Relaxed structures: YAl2

In YAl2, a fraction x of the Y atoms was replaced by La. Every composition used one cell of 12 atoms with 4 of these sites, and the atoms and the lattice relaxed.

YAl2 (I41/amd), relaxed in PBE (VASP):
{"group": "I4_1/amd", "origin": 2, "cell": {"a": 5.568, "c": 7.871}, "sites": [["Al", "8c", 0, 0, 0], ["Y", "4b", 0, 0.25, 0.375]]}

LaYAl4 (I-4m2), relaxed in PBE (VASP):
{"group": "I-4m2", "cell": {"a": 5.671, "c": 8.023}, "sites": [["Al", "8i", 0, 0.2502, 0.6248], ["La", "2c", 0, 0.5, 0.25], ["Y", "2a", 0, 0, 0]]}

LaAl2 (I41/amd), relaxed in PBE (VASP):
{"group": "I4_1/amd", "origin": 2, "cell": {"a": 5.763, "c": 8.134}, "sites": [["Al", "8c", 0, 0, 0], ["La", "4b", 0, 0.25, 0.375]]}
